Tetragonal RhPtCuAl6 from first principles

The starting structure is that of Al2Cu (P4/mmm), with 1/3 of the Cu replaced by Pt and 1/3 of the Cu replaced by Rh in one ordered arrangement.

Method
Structure relaxed by r2SCAN in the program VASP. Also run on that structure: the hybrid HSE06 (VASP). Relaxed separately: PBEsol (Quantum ESPRESSO) and the machine-learned potential MACE-MPA-0.

Computing times, on virtual CPUs of a shared Intel Xeon server
Method | k-points | One run
r2SCAN (VASP) | 8×8×4 | not given
r2SCAN (GPAW) | 8×8×4 | 3 min on 8 CPUs
PBEsol (Quantum ESPRESSO) | 8×8×4 | not given
TASK (VASP) | 8×8×4 | not given
rSCAN (GPAW) | 8×8×4 | 2.9 min on 4 CPUs
HSE06 (VASP) | 8×8×4 | not given
HSE12s (VASP) | 8×8×4 | not given
MACE-MPA-0 | n/a | under 1 s on 1 CPU
PBEsol+DMFT (w2dynamics) | 8×8×4 | not given
One run is the wall time to compute the 9-atom cell from scratch, at fixed geometry with those k-points, plus any analysis of its bands, orbitals and charges, which differs between methods. HSE06 (VASP) takes its exact exchange from every second k-point along each axis. DMFT's k-points and times are for primitive cells, which can have fewer atoms, and one run covers its bands and all the iterations of its loop.

A machine-learned potential finds that this structure, once disturbed, distorts and gains at least 50 meV per atom. HSE06 tends to make a metal's bands too wide and its moments too large, so a GGA is often nearer to measurement. The density of states is a broadened average over interpolated bands, and can be 20% or more from the value at the Fermi level itself.

Structure
The crystal is tetragonal (P4mm). Its primitive cell in fractional coordinates:
a, b, c = 4.228, 4.228, 8.427 Å; α, β, γ = 90°, 90°, 90°
Al 0.5 0 0.162
Al 0 0.5 0.162
Al 0.5 0 0.5053
Al 0 0.5 0.5053
Al 0.5 0 0.8319
Al 0 0.5 0.8319
Cu 0 0 0.6703
Rh 0 0 0.9931
Pt 0 0 0.3382

Stability
At 0 K, MACE-MPA-0 finds it unstable, with imaginary vibration in a supercell of 36 atoms (down to 57i cm⁻¹).

Properties
Property | Method and value
Formation energy (eV/atom) | r2SCAN gives −0.490, PBEsol gives −0.437, MACE-MPA-0 gives −0.474
Volume per atom (Å³) | r2SCAN gives 16.73, PBEsol gives 16.62, MACE-MPA-0 gives 17.00
Bulk modulus (GPa) | MACE-MPA-0 gives 118
Density of states at E_F (states/eV per atom) | r2SCAN gives 0.41, HSE06 gives 0.33, PBEsol gives 0.43

It has no band gap in r2SCAN. It has none in HSE06 or HSE12s either. Dynamical mean-field theory (PBEsol+DMFT in w2dynamics; U = 4.5 eV and J = 0.67 eV on Rh d) describes the paramagnet at 600 K. Such results depend on U and J. The paramagnet is a Fermi liquid. It has a mass enhancement of 1.0 and no large unscreened d moment.